Relaxed structures: MgCd5Se4Te2

In MgCd5Se4Te2, every Cd atom was replaced by Zn or Hg. Each began in the structure of MgCd5Se4Te2, and the atoms and the lattice relaxed within its symmetry.

MgCd5Se4Te2 (P3m1), relaxed in PBEsol+U (VASP):
{"group": "P3m1", "cell": {"a": 4.39, "c": 21.477}, "sites": [["Cd", "1b", "1/3", "2/3", 0.338], ["Cd", "1b", "1/3", "2/3", 0.9956], ["Cd", "1c", "2/3", "1/3", 0.1776], ["Cd", "1c", "2/3", "1/3", 0.4994], ["Cd", "1c", "2/3", "1/3", 0.835], ["Mg", "1b", "1/3", "2/3", 0.6535], ["Se", "1b", "1/3", "2/3", 0.4614], ["Se", "1c", "2/3", "1/3", 0.3004], ["Se", "1c", "2/3", "1/3", 0.6225], ["Se", "1c", "2/3", "1/3", 0.9578], ["Te", "1b", "1/3", "2/3", 0.1268], ["Te", "1b", "1/3", "2/3", 0.7838]]}

MgCd5Se4Te2 (P3m1), relaxed in HSE06 (VASP):
{"group": "P3m1", "cell": {"a": 4.426, "c": 21.671}, "sites": [["Cd", "1b", "1/3", "2/3", 0.3383], ["Cd", "1b", "1/3", "2/3", 0.9953], ["Cd", "1c", "2/3", "1/3", 0.1776], ["Cd", "1c", "2/3", "1/3", 0.4998], ["Cd", "1c", "2/3", "1/3", 0.8345], ["Mg", "1b", "1/3", "2/3", 0.6539], ["Se", "1b", "1/3", "2/3", 0.4616], ["Se", "1c", "2/3", "1/3", 0.3004], ["Se", "1c", "2/3", "1/3", 0.623], ["Se", "1c", "2/3", "1/3", 0.9573], ["Te", "1b", "1/3", "2/3", 0.1267], ["Te", "1b", "1/3", "2/3", 0.7833]]}

MgCd5Se4Te2 (P3m1), relaxed in PBEsol+D3 (SIESTA):
{"group": "P3m1", "cell": {"a": 4.382, "c": 21.253}, "sites": [["Cd", "1b", "1/3", "2/3", 0.3375], ["Cd", "1b", "1/3", "2/3", 0.9951], ["Cd", "1c", "2/3", "1/3", 0.1779], ["Cd", "1c", "2/3", "1/3", 0.4984], ["Cd", "1c", "2/3", "1/3", 0.835], ["Mg", "1b", "1/3", "2/3", 0.6525], ["Se", "1b", "1/3", "2/3", 0.4617], ["Se", "1c", "2/3", "1/3", 0.3015], ["Se", "1c", "2/3", "1/3", 0.6226], ["Se", "1c", "2/3", "1/3", 0.9585], ["Te", "1b", "1/3", "2/3", 0.1272], ["Te", "1b", "1/3", "2/3", 0.7837]]}

MgZn5Se4Te2 (P3m1), relaxed in PBEsol (our DFT code):
{"group": "P3m1", "cell": {"a": 4.117, "c": 20.326}, "sites": [["Mg", "1b", "1/3", "2/3", 0.6558], ["Se", "1b", "1/3", "2/3", 0.4551], ["Se", "1c", "2/3", "1/3", 0.2977], ["Se", "1c", "2/3", "1/3", 0.6121], ["Se", "1c", "2/3", "1/3", 0.9628], ["Te", "1b", "1/3", "2/3", 0.1289], ["Te", "1b", "1/3", "2/3", 0.7933], ["Zn", "1b", "1/3", "2/3", 0.3343], ["Zn", "1b", "1/3", "2/3", 0.9994], ["Zn", "1c", "2/3", "1/3", 0.1776], ["Zn", "1c", "2/3", "1/3", 0.4918], ["Zn", "1c", "2/3", "1/3", 0.8428]]}

MgZn5Se4Te2 (P3m1), relaxed in PBEsol+U (VASP):
{"group": "P3m1", "cell": {"a": 4.1, "c": 20.237}, "sites": [["Mg", "1b", "1/3", "2/3", 0.6558], ["Se", "1b", "1/3", "2/3", 0.4547], ["Se", "1c", "2/3", "1/3", 0.2978], ["Se", "1c", "2/3", "1/3", 0.6112], ["Se", "1c", "2/3", "1/3", 0.9632], ["Te", "1b", "1/3", "2/3", 0.129], ["Te", "1b", "1/3", "2/3", 0.7938], ["Zn", "1b", "1/3", "2/3", 0.3342], ["Zn", "1b", "1/3", "2/3", 0.9995], ["Zn", "1c", "2/3", "1/3", 0.1779], ["Zn", "1c", "2/3", "1/3", 0.4912], ["Zn", "1c", "2/3", "1/3", 0.8433]]}

MgZn5Se4Te2 (P3m1), relaxed in HSE06 (VASP):
{"group": "P3m1", "cell": {"a": 4.163, "c": 20.495}, "sites": [["Mg", "1b", "1/3", "2/3", 0.6553], ["Se", "1b", "1/3", "2/3", 0.4561], ["Se", "1c", "2/3", "1/3", 0.2981], ["Se", "1c", "2/3", "1/3", 0.6138], ["Se", "1c", "2/3", "1/3", 0.9619], ["Te", "1b", "1/3", "2/3", 0.1287], ["Te", "1b", "1/3", "2/3", 0.792], ["Zn", "1b", "1/3", "2/3", 0.335], ["Zn", "1b", "1/3", "2/3", 0.9987], ["Zn", "1c", "2/3", "1/3", 0.1775], ["Zn", "1c", "2/3", "1/3", 0.4931], ["Zn", "1c", "2/3", "1/3", 0.8415]]}

MgZn5Se4Te2 (P3m1), relaxed in PBEsol+D3 (SIESTA):
{"group": "P3m1", "cell": {"a": 4.122, "c": 20.252}, "sites": [["Mg", "1b", "1/3", "2/3", 0.6552], ["Se", "1b", "1/3", "2/3", 0.4557], ["Se", "1c", "2/3", "1/3", 0.2988], ["Se", "1c", "2/3", "1/3", 0.6128], ["Se", "1c", "2/3", "1/3", 0.9631], ["Te", "1b", "1/3", "2/3", 0.1288], ["Te", "1b", "1/3", "2/3", 0.7921], ["Zn", "1b", "1/3", "2/3", 0.3343], ["Zn", "1b", "1/3", "2/3", 0.9987], ["Zn", "1c", "2/3", "1/3", 0.1781], ["Zn", "1c", "2/3", "1/3", 0.4916], ["Zn", "1c", "2/3", "1/3", 0.8425]]}

MgHg5Se4Te2 (P3m1), relaxed in PBEsol (our DFT code):
{"group": "P3m1", "cell": {"a": 4.411, "c": 21.592}, "sites": [["Hg", "1b", "1/3", "2/3", 0.3375], ["Hg", "1b", "1/3", "2/3", 0.9958], ["Hg", "1c", "2/3", "1/3", 0.1769], ["Hg", "1c", "2/3", "1/3", 0.5001], ["Hg", "1c", "2/3", "1/3", 0.8347], ["Mg", "1b", "1/3", "2/3", 0.6533], ["Se", "1b", "1/3", "2/3", 0.4615], ["Se", "1c", "2/3", "1/3", 0.2998], ["Se", "1c", "2/3", "1/3", 0.6243], ["Se", "1c", "2/3", "1/3", 0.9574], ["Te", "1b", "1/3", "2/3", 0.1265], ["Te", "1b", "1/3", "2/3", 0.7839]]}

MgHg5Se4Te2 (P3m1), relaxed in PBEsol+U (VASP):
{"group": "P3m1", "cell": {"a": 4.417, "c": 21.624}, "sites": [["Hg", "1b", "1/3", "2/3", 0.3376], ["Hg", "1b", "1/3", "2/3", 0.9958], ["Hg", "1c", "2/3", "1/3", 0.1767], ["Hg", "1c", "2/3", "1/3", 0.5004], ["Hg", "1c", "2/3", "1/3", 0.8344], ["Mg", "1b", "1/3", "2/3", 0.6533], ["Se", "1b", "1/3", "2/3", 0.4617], ["Se", "1c", "2/3", "1/3", 0.2997], ["Se", "1c", "2/3", "1/3", 0.6246], ["Se", "1c", "2/3", "1/3", 0.9572], ["Te", "1b", "1/3", "2/3", 0.1265], ["Te", "1b", "1/3", "2/3", 0.7838]]}

MgHg5Se4Te2 (P3m1), relaxed in PBEsol+D3 (SIESTA):
{"group": "P3m1", "cell": {"a": 4.426, "c": 21.273}, "sites": [["Hg", "1b", "1/3", "2/3", 0.3372], ["Hg", "1b", "1/3", "2/3", 0.994], ["Hg", "1c", "2/3", "1/3", 0.1778], ["Hg", "1c", "2/3", "1/3", 0.4998], ["Hg", "1c", "2/3", "1/3", 0.8333], ["Mg", "1b", "1/3", "2/3", 0.6507], ["Se", "1b", "1/3", "2/3", 0.4631], ["Se", "1c", "2/3", "1/3", 0.3024], ["Se", "1c", "2/3", "1/3", 0.6257], ["Se", "1c", "2/3", "1/3", 0.9579], ["Te", "1b", "1/3", "2/3", 0.1271], ["Te", "1b", "1/3", "2/3", 0.7826]]}

MgHg5Se4Te2 (P3m1), held on the lattice of MgCd5Se4Te2, relaxed in r2SCAN (our DFT code):
{"group": "P3m1", "cell": {"a": 4.421, "c": 21.654}, "sites": [["Hg", "1b", "1/3", "2/3", 0.3378], ["Hg", "1b", "1/3", "2/3", 0.9956], ["Hg", "1c", "2/3", "1/3", 0.1772], ["Hg", "1c", "2/3", "1/3", 0.5005], ["Hg", "1c", "2/3", "1/3", 0.8343], ["Mg", "1b", "1/3", "2/3", 0.6531], ["Se", "1b", "1/3", "2/3", 0.4619], ["Se", "1c", "2/3", "1/3", 0.3001], ["Se", "1c", "2/3", "1/3", 0.6249], ["Se", "1c", "2/3", "1/3", 0.9569], ["Te", "1b", "1/3", "2/3", 0.1264], ["Te", "1b", "1/3", "2/3", 0.7829]]}

MgHg5Se4Te2 (P3m1), held on the lattice of MgCd5Se4Te2, relaxed in PBEsol (our DFT code):
{"group": "P3m1", "cell": {"a": 4.386, "c": 21.458}, "sites": [["Hg", "1b", "1/3", "2/3", 0.3376], ["Hg", "1b", "1/3", "2/3", 0.9956], ["Hg", "1c", "2/3", "1/3", 0.1771], ["Hg", "1c", "2/3", "1/3", 0.5004], ["Hg", "1c", "2/3", "1/3", 0.8345], ["Mg", "1b", "1/3", "2/3", 0.6529], ["Se", "1b", "1/3", "2/3", 0.4618], ["Se", "1c", "2/3", "1/3", 0.3001], ["Se", "1c", "2/3", "1/3", 0.6247], ["Se", "1c", "2/3", "1/3", 0.9573], ["Te", "1b", "1/3", "2/3", 0.1264], ["Te", "1b", "1/3", "2/3", 0.7834]]}

MgHg5Se4Te2 (P3m1), held on the lattice of MgCd5Se4Te2, relaxed in PBEsol+U (VASP):
{"group": "P3m1", "cell": {"a": 4.39, "c": 21.477}, "sites": [["Hg", "1b", "1/3", "2/3", 0.3377], ["Hg", "1b", "1/3", "2/3", 0.9956], ["Hg", "1c", "2/3", "1/3", 0.1769], ["Hg", "1c", "2/3", "1/3", 0.5007], ["Hg", "1c", "2/3", "1/3", 0.8343], ["Mg", "1b", "1/3", "2/3", 0.6529], ["Se", "1b", "1/3", "2/3", 0.4619], ["Se", "1c", "2/3", "1/3", 0.3], ["Se", "1c", "2/3", "1/3", 0.6251], ["Se", "1c", "2/3", "1/3", 0.9571], ["Te", "1b", "1/3", "2/3", 0.1263], ["Te", "1b", "1/3", "2/3", 0.7832]]}

MgHg5Se4Te2 (P3m1), held on the lattice of MgCd5Se4Te2, relaxed in PBEsol+D3 (SIESTA):
{"group": "P3m1", "cell": {"a": 4.382, "c": 21.253}, "sites": [["Hg", "1b", "1/3", "2/3", 0.3377], ["Hg", "1b", "1/3", "2/3", 0.9943], ["Hg", "1c", "2/3", "1/3", 0.1784], ["Hg", "1c", "2/3", "1/3", 0.5005], ["Hg", "1c", "2/3", "1/3", 0.8335], ["Mg", "1b", "1/3", "2/3", 0.6507], ["Se", "1b", "1/3", "2/3", 0.463], ["Se", "1c", "2/3", "1/3", 0.3023], ["Se", "1c", "2/3", "1/3", 0.6258], ["Se", "1c", "2/3", "1/3", 0.9573], ["Te", "1b", "1/3", "2/3", 0.1266], ["Te", "1b", "1/3", "2/3", 0.7817]]}
